Relaxed structures: Cd2HgZnTe4

One point defect at a time was put into Cd2HgZnTe4: Te vacancy (next to 3 Cd and 1 Zn); Hg-on-Te antisite (next to 1 Cd, 1 Hg and 2 Zn); Hg vacancy. The perfect cell has 32 atoms. Its lattice was held, and the atoms relaxed.

A neutral Te vacancy (next to 3 Cd and 1 Zn) in Cd2HgZnTe4 (Pm), 32-atom cell, relaxed in r2SCAN:
31
Lattice="-7.4771 0 7.8905 7.4859 0 7.8987 -7.4815 9.0906 -0.0041" pbc="T T T"
Hg -7.233 8.902 1.294
Te -2.889 4.564 1.496
Zn -3.731 2.216 2.637
Zn -3.843 6.818 2.702
Te -6.521 6.818 2.981
Te -2.83 2.138 5.169
Cd 0.025 2.279 5.247
Te -2.821 6.818 5.177
Cd -8.649 6.818 5.965
Cd 3.674 0.059 6.539
Cd -3.807 4.487 6.535
Te 1.149 4.581 6.525
Te -6.692 4.672 6.518
Te -6.692 8.964 6.518
Cd -10.908 8.697 6.564
Te 4.723 0.025 9.225
Hg -0.026 0.053 9.231
Hg -7.508 4.493 9.227
Te -2.759 4.52 9.221
Hg 0.253 4.734 9.192
Te -10.367 9.072 9.387
Zn -3.874 6.818 9.808
Te -6.384 2.246 10.506
Zn -3.726 2.33 10.532
Te 1.098 2.299 10.51
Te -6.38 6.818 10.487
Cd 0.03 2.266 13.141
Te -2.826 2.408 13.064
Cd -7.471 6.818 13.149
Te -6.328 9.055 14.416
Cd -3.422 4.938 14.463

A neutral Te vacancy (next to 3 Cd and 1 Zn) in Cd2HgZnTe4 (Pm), 32-atom cell, relaxed in PBEsol:
31
Lattice="-7.4001 0 7.8099 7.4065 0 7.8159 -7.4033 9.0123 -0.003" pbc="T T T"
Hg -7.2 8.843 1.304
Te -2.883 4.545 1.46
Zn -3.689 2.214 2.609
Zn -3.827 6.759 2.694
Te -6.515 6.759 2.999
Te -2.801 2.098 5.124
Te -2.798 6.759 5.135
Cd 0.029 2.294 5.206
Cd -8.442 6.759 5.725
Cd 3.633 0.072 6.459
Cd -3.771 4.434 6.456
Te -6.625 4.61 6.463
Te 1.169 4.553 6.486
Cd -10.743 8.527 6.451
Te -6.625 8.909 6.463
Te 4.67 0.038 9.119
Te -2.733 4.469 9.116
Hg 0.207 4.675 9.12
Hg -0.048 0.03 9.156
Hg -7.451 4.476 9.153
Te -10.283 8.973 9.27
Zn -3.831 6.759 9.715
Te -6.33 2.234 10.403
Zn -3.686 2.292 10.422
Te 1.074 2.272 10.406
Te -6.324 6.759 10.401
Te -2.797 2.408 12.937
Cd 0.032 2.212 13.019
Cd -7.394 6.759 13.049
Cd -3.337 4.992 14.267
Te -6.231 8.965 14.295

A neutral Hg-on-Te antisite (next to 1 Cd, 1 Hg and 2 Zn) in Cd2HgZnTe4 (Pm), 32-atom cell, relaxed in r2SCAN:
32
Lattice="-7.4771 0 7.8905 7.4859 0 7.8987 -7.4815 9.0906 -0.0041" pbc="T T T"
Te -2.7 4.579 1.385
Te -6.292 7.01 2.438
Zn -3.674 6.783 2.598
Hg -1.368 0 2.79
Zn -3.803 2.834 2.953
Cd 0.115 2.411 4.996
Cd -7.366 6.679 4.991
Te -2.681 6.772 5.056
Te -10.245 6.784 5.249
Te -2.764 2.306 5.254
Cd 3.606 0 6.047
Te 0.824 0 6.332
Cd -3.906 0 6.588
Te -6.529 4.527 6.555
Cd -3.724 4.634 6.605
Te 0.953 4.563 6.559
Hg 3.982 0 8.794
Hg -0.031 0 8.983
Te -2.806 0 9.285
Hg -7.254 4.47 9.344
Te -2.695 4.511 9.28
Hg 0.228 4.621 9.348
Te -6.287 2.081 10.333
Te 1.196 2.2 10.472
Zn -3.67 2.307 10.492
Te -6.286 6.891 10.468
Zn -3.798 6.257 10.848
Te -2.676 2.319 12.951
Cd 0.2 2.111 13.14
Cd -7.282 6.979 13.136
Cd -3.719 4.456 14.499
Te 0.814 0 14.806

A neutral Hg-on-Te antisite (next to 1 Cd, 1 Hg and 2 Zn) in Cd2HgZnTe4 (Pm), 32-atom cell, relaxed in PBEsol:
32
Lattice="-7.4001 0 7.8099 7.4065 0 7.8159 -7.4033 9.0123 -0.003" pbc="T T T"
Te -2.675 4.557 1.372
Te -6.254 6.998 2.371
Zn -3.651 6.744 2.589
Hg -1.382 0 2.761
Zn -3.721 2.722 2.868
Cd 0.133 2.37 4.926
Cd -7.27 6.642 4.923
Te -2.643 6.726 5.029
Te -2.713 2.266 5.187
Te -10.116 6.746 5.184
Cd 3.601 0 6.087
Te 0.831 0 6.279
Cd -3.843 0 6.524
Te -6.446 4.49 6.461
Te 0.957 4.523 6.464
Cd -3.661 4.574 6.524
Hg -0.008 0 8.924
Hg 3.702 0 8.874
Te -2.772 0 9.196
Hg -7.201 4.406 9.205
Te -2.672 4.456 9.185
Hg 0.202 4.606 9.208
Te -6.251 2.015 10.184
Te -6.232 6.809 10.349
Te 1.171 2.204 10.352
Zn -3.648 2.268 10.402
Zn -3.718 6.29 10.681
Te -2.64 2.286 12.842
Cd 0.211 2.08 13.005
Cd -7.192 6.932 13.002
Cd -3.658 4.438 14.337
Te 0.818 0 14.684

A neutral Hg vacancy in Cd2HgZnTe4 (Pm), 32-atom cell, spin-polarized, relaxed in r2SCAN:
31
Lattice="-7.4771 0 7.8905 7.4859 0 7.8987 -7.4815 9.0906 -0.0041" pbc="T T T"
Te -2.881 4.526 1.43
Te -6.418 7.024 2.47
Zn -3.712 2.172 2.577
Zn -3.78 6.796 2.637
Cd 0.014 2.249 5.095
Te -2.841 2.261 5.124
Te -10.322 6.829 5.12
Cd -7.468 6.842 5.091
Te -2.825 6.845 5.138
Cd -3.817 0 6.572
Te 0.913 0 6.577
Te 0.91 4.518 6.572
Te -6.571 4.573 6.568
Cd -3.713 4.557 6.574
Cd 3.766 0 6.705
Te -2.883 0 9.312
Hg -0.065 0 9.254
Te 4.771 0 9.328
Hg -7.488 4.45 9.309
Te -2.877 4.565 9.325
Hg -0.006 4.641 9.313
Te -6.413 2.066 10.365
Zn -3.776 2.295 10.532
Te 1.081 2.278 10.544
Te -6.401 6.813 10.54
Zn -3.708 6.919 10.472
Te -2.821 2.245 13.032
Cd 0.038 2.185 13.197
Cd -7.444 6.905 13.193
Cd -3.709 4.533 14.468
Te 0.859 0 14.77

A neutral Hg vacancy in Cd2HgZnTe4 (Pm), 32-atom cell, spin-polarized, relaxed in PBEsol:
31
Lattice="-7.4001 0 7.8099 7.4065 0 7.8159 -7.4033 9.0123 -0.003" pbc="T T T"
Te -2.85 4.489 1.42
Te -6.376 7.01 2.411
Zn -3.67 2.15 2.543
Zn -3.755 6.745 2.602
Cd 0.013 2.225 5.026
Cd -7.39 6.787 5.023
Te -2.816 2.237 5.077
Te -10.219 6.776 5.074
Te -2.796 6.789 5.086
Cd -3.796 0 6.513
Te 0.909 0 6.504
Te -6.503 4.534 6.494
Cd -3.669 4.52 6.509
Te 0.901 4.478 6.497
Cd 3.733 0 6.643
Te -2.851 0 9.215
Hg -0.052 0 9.158
Te 4.769 0 9.231
Hg -7.401 4.409 9.21
Te -2.847 4.523 9.233
Hg 0.003 4.604 9.213
Te -6.373 2.002 10.224
Zn -3.752 2.267 10.415
Te 1.064 2.261 10.441
Te -6.339 6.752 10.438
Zn -3.667 6.862 10.356
Te -2.793 2.223 12.899
Cd 0.04 2.149 13.075
Cd -7.363 6.863 13.072
Cd -3.666 4.492 14.322
Te 0.826 0 14.693
